Crystal record: Hf3TiC2Si2 (P3m1)

This crystal was derived from Hf3NbC2Si2 (P3m1; itself made from Ti3NbAl2C2 by substitution) by replacing Nb by Ti.

The geometry is from r2SCAN (500 eV cutoff) under symmetry constraints. Values from PBEsol follow a separate relaxation.

Computing times, on virtual CPUs of a shared AMD EPYC server
Method | k-points | One run
r2SCAN | 14×14×3 | 86 s on 1 CPU
PBEsol | 14×14×3 | 55 s on 1 CPU
r2SCAN+rVV10 | 14×14×3 | 61 s on 1 CPU
HSE06 | 11×11×3 | 71 s on 6 CPUs
HISS | 11×11×3 | 67 s on 6 CPUs
PBEsol+DMFT (w2dynamics) | 14×14×4 | not given
One run is the wall time to compute the 8-atom cell from scratch, at fixed geometry with those k-points, plus any analysis of its bands, orbitals and charges, which differs between methods. DMFT's k-points and times are for primitive cells, which can have fewer atoms, and one run covers its bands and all the iterations of its loop.

The formation energy's elemental references include diamond-cubic C. The resistivity is only the part that phonons cause in a perfect, ordered crystal, by the Boltzmann equation with harmonic phonons and no thermal expansion. In tests, half of 74 compounds measured 1.1 to 2 times r2SCAN's value, or 1.2 to 2.1 times PBEsol's, in part from their defects. A quarter measured more, carbides often several times as much, and a few about a third less than was computed. Spin-orbit coupling is left out, and can matter with Hf: in tests with Ta, W, Re, Ir and Pt, leaving it out put the resistivity 4 to 36% low. The mean over directions is the inverse of the mean conductivity, and is near a polycrystal's value.

The crystal is trigonal (P3m1). Its primitive cell in JSON:
{"lattice_angstrom": [[3.2202, 0.0, 0.0], [-1.6101, 2.7888, 0.0], [0.0, 0.0, 13.2132]], "species": ["C", "C", "Si", "Si", "Ti", "Hf", "Hf", "Hf"], "fractional": [[0.3333, 0.6667, 0.4913], [0.3333, 0.6667, 0.0027], [0.0, 0.0, 0.7473], [0.6667, 0.3333, 0.2584], [0.0, 0.0, 0.406], [0.6667, 0.3333, 0.5889], [0.6667, 0.3333, 0.9056], [0.0, 0.0, 0.0998]]}

Method | Formation energy (eV/atom) | Volume per atom (Å³) | Resistivity from phonons at 300 K (mean over directions), in μΩ cm | Bulk modulus (GPa)
r2SCAN | −0.857 | 14.83 | 29.1 | n/a
PBEsol | −0.848 | 14.53 | 21.0 | 172

It has no band gap in r2SCAN, and the states at the Fermi level are mainly Hf d and Ti d. It has none in HSE06 or HISS either. Dynamical mean-field theory (PBEsol+DMFT in w2dynamics; U = 3.7 eV and J = 0.57 eV on Ti d) describes the paramagnet at 600 K. Such results depend on U and J. The paramagnet is a Fermi liquid. It has a mass enhancement of 1.0 and no large unscreened d moment.

At 0 K, r2SCAN finds no imaginary vibration in a supercell of 400 atoms.